Relaxed structures: Cr3GaC

Films of Cr3GaC with (110) faces were cut to different thicknesses. Each has the bulk's composition, and bare surfaces. Indices refer to the conventional cell of the ordered crystal (Cmcm). The in-plane lattice was held at the bulk's, and all atoms relaxed.

The (110) surface of Cr3GaC (Cmcm), 5.4 Å film, spin-polarized, relaxed in PBEsol (doubtful):
20
Lattice="7.803 0 0 0 5.1273 0 0 0 17.7307" pbc="T T F"
Ga 1.951 3.157 6.61
Cr 4.153 4.161 6.886
Cr 7.552 4.161 6.886
C 3.921 0.775 7.402
C 7.783 0.775 7.402
Cr 1.951 0.703 7.712
Cr 5.852 1.037 7.807
Cr 0.174 2.389 8.396
Cr 3.728 2.389 8.396
Ga 5.852 3.549 8.466
Ga 1.951 3.908 9.265
Cr 4.075 5.068 9.335
Cr 7.629 5.068 9.335
Cr 1.951 1.293 9.924
Cr 5.852 1.627 10.018
C 0.02 1.555 10.329
C 3.882 1.555 10.329
Cr 0.251 3.296 10.845
Cr 3.65 3.296 10.845
Ga 5.852 4.301 11.121

The (110) surface of Cr3GaC (Cmcm), 10.9 Å film, spin-polarized, relaxed in PBEsol:
40
Lattice="7.803 0 0 0 5.1273 0 0 0 23.1573" pbc="T T F"
Ga 1.951 3.187 6.733
Cr 4.18 4.235 6.738
Cr 7.525 4.235 6.738
C 0.006 0.823 7.356
C 3.895 0.823 7.356
Cr 1.951 0.601 7.686
Cr 5.852 0.962 7.711
Ga 5.852 3.394 8.286
Cr 0.298 2.348 8.473
Cr 3.603 2.348 8.473
Cr 4.192 5.096 9.202
Cr 7.512 5.096 9.202
Ga 1.951 3.968 9.471
C 0.011 1.543 10.227
C 3.891 1.543 10.227
Cr 5.852 1.711 10.2
Cr 1.951 1.289 10.293
Ga 5.852 4.212 10.91
Cr 0.315 3.152 11.214
Cr 3.586 3.152 11.214
Cr 4.217 0.732 11.944
Cr 7.488 0.732 11.944
Ga 1.951 4.798 12.248
C 3.912 2.34 12.93
C 7.792 2.34 12.93
Cr 5.852 2.594 12.864
Cr 1.951 2.172 12.957
Ga 5.852 5.043 13.686
Cr 0.291 3.915 13.956
Cr 3.611 3.915 13.956
Cr 4.2 1.535 14.684
Cr 7.505 1.535 14.684
Ga 1.951 0.489 14.871
Cr 1.951 2.921 15.447
Cr 5.852 3.282 15.471
C 3.908 3.06 15.801
C 7.797 3.06 15.801
Ga 5.852 0.696 16.424
Cr 0.278 4.776 16.419
Cr 3.623 4.776 16.419
